Relaxed structures: NbTi3O8

One point defect at a time was put into NbTi3O8: O vacancy (site 2 of 3); Ti vacancy (site 2 of 2); O interstitial. The perfect cell has 36 atoms. Its lattice was held, and the atoms relaxed.

NbTi3O8 (C2/m), relaxed in r2SCAN:
{"group": "C2/m", "cell": {"a": 9.32, "b": 5.961, "c": 4.66, "beta": 90.42}, "sites": [["Nb", "2c", 0, 0, 0.5], ["O", "4i", 0.152, 0, 0.8068], ["O", "4i", 0.153, 0.5, 0.8036], ["O", "8j", 0.0991, 0.2517, 0.3018], ["Ti", "2d", 0, 0.5, 0.5], ["Ti", "4e", 0.25, 0.25, 0]]}

NbTi3O8 (C2/m), relaxed in r2SCAN+rVV10:
{"group": "C2/m", "cell": {"a": 9.294, "b": 5.956, "c": 4.648, "beta": 90.4}, "sites": [["Nb", "2c", 0, 0, 0.5], ["O", "4i", 0.1519, 0, 0.8068], ["O", "4i", 0.1529, 0.5, 0.8031], ["O", "8j", 0.0993, 0.2518, 0.3015], ["Ti", "2d", 0, 0.5, 0.5], ["Ti", "4e", 0.25, 0.25, 0]]}

A neutral O vacancy (site 2 of 3) in NbTi3O8 (C2/m), 36-atom cell, relaxed in r2SCAN:
35
Lattice="-4.6428 -2.9807 4.6433 4.6768 -2.9807 4.6772 0.017 5.9615 4.6602" pbc="T T T"
Nb 0.015 -0.043 2.345
Ti 0.035 2.844 2.273
O 0.967 1.522 3.31
O 0.955 -1.579 3.417
O -1.377 -0.029 3.77
Ti 2.489 -1.288 4.525
Ti -2.287 -1.532 4.644
Ti -2.368 1.387 4.657
Ti 2.221 1.609 4.797
O -3.22 -2.991 5.587
O -3.261 -0.045 5.556
O 1.451 -0.039 5.602
O 1.396 3.092 5.641
O -0.834 -1.529 6.025
O 3.671 -1.541 6.04
O -0.933 1.475 6.04
O -1.048 4.497 6.025
Nb 0.033 0.108 6.998
Ti -0.019 3.114 7.011
Ti -0.121 -2.931 7.126
O 1.011 -1.562 7.814
O 0.955 -4.423 7.878
O -3.709 1.482 7.897
O 0.964 1.52 7.989
O -1.374 -2.782 8.418
O 3.303 -0.134 8.355
O -1.361 -0.03 8.436
O -1.419 2.982 8.359
O 3.225 2.975 8.476
Ti 2.545 1.288 9.132
Ti -2.25 1.499 9.306
O 1.441 -0.009 10.18
O -0.826 1.555 10.704
O -0.921 -1.476 10.779
Nb 0.09 -0.044 11.637

A neutral O vacancy (site 2 of 3) in NbTi3O8 (C2/m), 36-atom cell, relaxed in PBEsol:
35
Lattice="-4.636 -2.9623 4.6373 4.6714 -2.9623 4.6726 0.0177 5.9245 4.6549" pbc="T T T"
Nb 0.021 -0.042 2.348
Ti 0.025 2.846 2.269
O 0.959 1.514 3.301
O 0.958 -1.57 3.402
O -1.376 -0.02 3.764
Ti 2.496 -1.275 4.514
Ti -2.278 -1.522 4.636
Ti -2.371 1.375 4.663
Ti 2.205 1.601 4.795
O -3.258 -0.054 5.549
O -3.211 -2.97 5.578
O 1.455 -0.046 5.592
O 1.395 3.084 5.63
O -0.825 -1.519 6.009
O 3.674 -1.542 6.032
O -0.931 1.465 6.031
O -1.025 4.477 6.019
Nb 0.037 0.098 6.999
Ti -0.014 3.064 6.999
Ti -0.124 -2.917 7.12
O 1.012 -1.551 7.81
O 0.964 -4.389 7.864
O -3.704 1.467 7.888
O 0.969 1.521 7.988
O 3.296 -0.145 8.347
O -1.413 2.962 8.344
O -1.377 -2.748 8.404
O -1.362 -0.033 8.424
O 3.223 2.955 8.469
Ti 2.537 1.263 9.14
Ti -2.248 1.496 9.288
O 1.443 -0.003 10.178
O -0.824 1.546 10.685
O -0.924 -1.467 10.757
Nb 0.069 -0.037 11.642

A neutral O vacancy (site 2 of 3) in NbTi3O8 (C2/m), 36-atom cell, relaxed in r2SCAN+rVV10:
35
Lattice="-4.631 -2.9778 4.6319 4.6634 -2.9778 4.6643 0.0162 5.9556 4.6481" pbc="T T T"
Nb 0.019 -0.05 2.347
Ti 0.031 2.843 2.269
O 0.967 1.521 3.301
O 0.95 -1.585 3.417
O -1.372 -0.028 3.764
Ti 2.485 -1.288 4.518
Ti -2.282 -1.529 4.634
Ti -2.363 1.391 4.645
Ti 2.216 1.604 4.785
O -3.255 -0.045 5.54
O -3.212 -2.989 5.573
O 1.448 -0.039 5.589
O 1.391 3.089 5.627
O -0.831 -1.525 6.004
O 3.663 -1.545 6.028
O -0.934 1.476 6.022
O -1.052 4.5 6.011
Nb 0.033 0.11 6.982
Ti -0.023 3.106 6.99
Ti -0.115 -2.928 7.1
O 1.013 -1.557 7.788
O 0.957 -4.416 7.854
O -3.702 1.474 7.878
O 0.957 1.528 7.974
O 3.291 -0.135 8.332
O -1.424 2.977 8.334
O -1.369 -2.782 8.393
O -1.357 -0.033 8.416
O 3.219 2.975 8.45
Ti 2.535 1.293 9.109
Ti -2.251 1.496 9.277
O 1.433 -0.009 10.152
O -0.826 1.553 10.671
O -0.92 -1.479 10.75
Nb 0.085 -0.039 11.608

A neutral Ti vacancy (site 2 of 2) in NbTi3O8 (C2/m), 36-atom cell, relaxed in r2SCAN:
{"group": "P-1", "cell": {"a": 7.211, "b": 7.255, "c": 7.567, "alpha": 85.71, "beta": 86.02, "gamma": 80.22}, "sites": [["Nb", "1h", 0.5, 0.5, 0.5], ["Nb", "2i", 0.1859, 0.1568, 0.1732], ["O", "2i", 0.0574, 0.2481, 0.3999], ["O", "2i", 0.0769, 0.3862, 0.73], ["O", "2i", 0.0846, 0.7837, 0.9395], ["O", "2i", 0.1219, 0.9183, 0.2703], ["O", "2i", 0.2133, 0.4175, 0.0637], ["O", "2i", 0.2291, 0.9408, 0.6128], ["O", "2i", 0.2447, 0.5507, 0.3994], ["O", "2i", 0.2793, 0.0884, 0.9292], ["O", "2i", 0.3809, 0.5831, 0.7348], ["O", "2i", 0.4114, 0.715, 0.073], ["O", "2i", 0.4254, 0.127, 0.2449], ["O", "2i", 0.4451, 0.2641, 0.6073], ["Ti", "1b", 0, 0, 0.5], ["Ti", "1g", 0, 0.5, 0.5], ["Ti", "2i", 0.1618, 0.6585, 0.1544], ["Ti", "2i", 0.3228, 0.8418, 0.8125], ["Ti", "2i", 0.3511, 0.3234, 0.826]]}

A neutral Ti vacancy (site 2 of 2) in NbTi3O8 (C2/m), 36-atom cell, relaxed in PBEsol:
{"group": "P-1", "cell": {"a": 7.195, "b": 7.241, "c": 7.534, "alpha": 85.5, "beta": 85.82, "gamma": 80.29}, "sites": [["Nb", "1h", 0.5, 0.5, 0.5], ["Nb", "2i", 0.1843, 0.1568, 0.1726], ["O", "2i", 0.0574, 0.2483, 0.3999], ["O", "2i", 0.0776, 0.3863, 0.7299], ["O", "2i", 0.0839, 0.7837, 0.9395], ["O", "2i", 0.1214, 0.9176, 0.2702], ["O", "2i", 0.2131, 0.4174, 0.0634], ["O", "2i", 0.2294, 0.9406, 0.612], ["O", "2i", 0.2449, 0.551, 0.3993], ["O", "2i", 0.2786, 0.0878, 0.9287], ["O", "2i", 0.3807, 0.5828, 0.7354], ["O", "2i", 0.4114, 0.7152, 0.0729], ["O", "2i", 0.4253, 0.1269, 0.2442], ["O", "2i", 0.4451, 0.2634, 0.6069], ["Ti", "1b", 0, 0, 0.5], ["Ti", "1g", 0, 0.5, 0.5], ["Ti", "2i", 0.1627, 0.658, 0.1545], ["Ti", "2i", 0.3236, 0.8414, 0.8127], ["Ti", "2i", 0.3503, 0.3235, 0.8261]]}

A neutral Ti vacancy (site 2 of 2) in NbTi3O8 (C2/m), 36-atom cell, relaxed in r2SCAN+rVV10:
{"group": "P-1", "cell": {"a": 7.195, "b": 7.237, "c": 7.555, "alpha": 85.78, "beta": 86.08, "gamma": 80.18}, "sites": [["Nb", "1h", 0.5, 0.5, 0.5], ["Nb", "2i", 0.1856, 0.1575, 0.1731], ["O", "2i", 0.0571, 0.2483, 0.4002], ["O", "2i", 0.0778, 0.3861, 0.7302], ["O", "2i", 0.0844, 0.7836, 0.939], ["O", "2i", 0.1212, 0.9179, 0.2699], ["O", "2i", 0.2137, 0.4173, 0.0637], ["O", "2i", 0.2301, 0.9408, 0.6115], ["O", "2i", 0.2446, 0.551, 0.3992], ["O", "2i", 0.279, 0.0877, 0.9291], ["O", "2i", 0.3809, 0.5826, 0.7352], ["O", "2i", 0.4116, 0.7156, 0.0726], ["O", "2i", 0.4255, 0.1261, 0.2462], ["O", "2i", 0.4452, 0.263, 0.6063], ["Ti", "1b", 0, 0, 0.5], ["Ti", "1g", 0, 0.5, 0.5], ["Ti", "2i", 0.1635, 0.6596, 0.1542], ["Ti", "2i", 0.3232, 0.8416, 0.8123], ["Ti", "2i", 0.3489, 0.323, 0.8247]]}

A neutral O interstitial in NbTi3O8 (C2/m), 36-atom cell, relaxed in r2SCAN:
37
Lattice="-4.6428 -2.9807 4.6433 4.6768 -2.9807 4.6772 0.017 5.9615 4.6602" pbc="T T T"
Nb 0.114 0.013 2.37
O 0.982 -1.502 3.265
O 0.944 1.493 3.278
O -1.377 0.008 3.747
Ti 2.521 -1.381 4.535
O -0.751 -2.944 4.634
Ti -2.239 -1.526 4.583
Ti -2.223 1.435 4.758
O 1.563 -3.014 5.609
O -3.201 -2.949 5.568
O -3.183 0.011 5.567
O 1.54 0.038 5.586
O 1.553 3.015 5.577
O 3.808 -1.498 6.075
O -0.864 1.555 6.092
O -0.845 4.438 6.092
O -0.939 -1.254 6.176
Ti -0.03 -2.964 6.592
Ti 4.638 0.018 6.961
Nb 0.249 -0.016 7.08
Ti -0.28 3.001 7.308
O 0.971 -1.535 7.85
O -2.24 2.964 7.789
O 0.85 -4.245 7.943
O 0.978 1.595 7.919
O -3.83 1.299 8.031
O -1.408 -2.945 8.341
O 3.214 -0.019 8.374
O -1.299 0.091 8.462
O 3.399 2.972 8.483
Ti -2.173 1.53 9.345
Ti 2.509 1.532 9.301
Ti -2.238 -1.342 9.431
O 1.428 -0.011 10.136
O -0.784 -1.474 10.753
O -0.852 1.316 10.888
Nb 0.431 0.026 11.815

A neutral O interstitial in NbTi3O8 (C2/m), 36-atom cell, relaxed in PBEsol:
37
Lattice="-4.636 -2.9623 4.6373 4.6714 -2.9623 4.6726 0.0177 5.9245 4.6549" pbc="T T T"
Nb 0.111 0.013 2.363
O 0.981 -1.498 3.264
O 0.95 1.482 3.276
O -1.374 0.01 3.744
Ti 2.512 -1.376 4.529
O -0.748 -2.923 4.631
Ti -2.24 -1.514 4.574
Ti -2.232 1.424 4.752
O 1.56 -2.99 5.596
O -3.198 -2.93 5.559
O -3.18 0.002 5.555
O 1.546 0.036 5.579
O 1.556 2.998 5.569
O 3.799 -1.497 6.07
O -0.863 1.545 6.088
O -0.847 4.406 6.087
O -0.942 -1.238 6.164
Ti -0.036 -2.941 6.592
Ti 4.622 0.014 6.967
Nb 0.248 -0.007 7.066
Ti -0.285 2.982 7.305
O 0.971 -1.53 7.838
O -2.237 2.945 7.781
O 0.856 -4.209 7.927
O 0.981 1.595 7.912
O -3.814 1.282 8.026
O -1.397 -2.927 8.325
O 3.212 -0.021 8.361
O -1.287 0.087 8.453
O 3.404 2.952 8.474
Ti -2.165 1.524 9.332
Ti 2.497 1.524 9.299
Ti -2.226 -1.335 9.417
O 1.43 -0.009 10.125
O -0.773 -1.458 10.743
O -0.848 1.304 10.873
Nb 0.428 0.022 11.806

A neutral O interstitial in NbTi3O8 (C2/m), 36-atom cell, relaxed in r2SCAN+rVV10:
37
Lattice="-4.631 -2.9778 4.6319 4.6634 -2.9778 4.6643 0.0162 5.9556 4.6481" pbc="T T T"
Nb 0.112 0.014 2.364
O 0.981 -1.502 3.257
O 0.946 1.493 3.272
O -1.373 0.006 3.737
Ti 2.514 -1.382 4.523
O -0.746 -2.941 4.621
Ti -2.235 -1.524 4.569
Ti -2.217 1.447 4.729
O 1.562 -3.009 5.597
O -3.194 -2.944 5.551
O -3.18 0.01 5.554
O 1.534 0.034 5.572
O 1.538 3.012 5.572
O 3.795 -1.498 6.059
O -0.861 1.549 6.073
O -0.842 4.433 6.074
O -0.946 -1.251 6.162
Ti -0.036 -2.96 6.581
Nb 0.242 -0.016 7.064
Ti -0.271 2.996 7.279
O 0.967 -1.54 7.831
O -2.235 2.962 7.764
O 0.846 -4.237 7.927
O 0.98 1.595 7.897
O -3.82 1.295 8.019
O -1.402 -2.937 8.319
O 3.204 -0.026 8.352
O -1.296 0.09 8.444
O 3.392 2.969 8.46
Ti -2.17 1.53 9.322
Ti 2.496 1.529 9.276
Ti -2.238 -1.343 9.411
O 1.416 -0.009 10.104
O -0.783 -1.468 10.728
O -0.859 1.315 10.863
Ti 0.014 -2.96 11.56
Nb 0.425 0.025 11.788
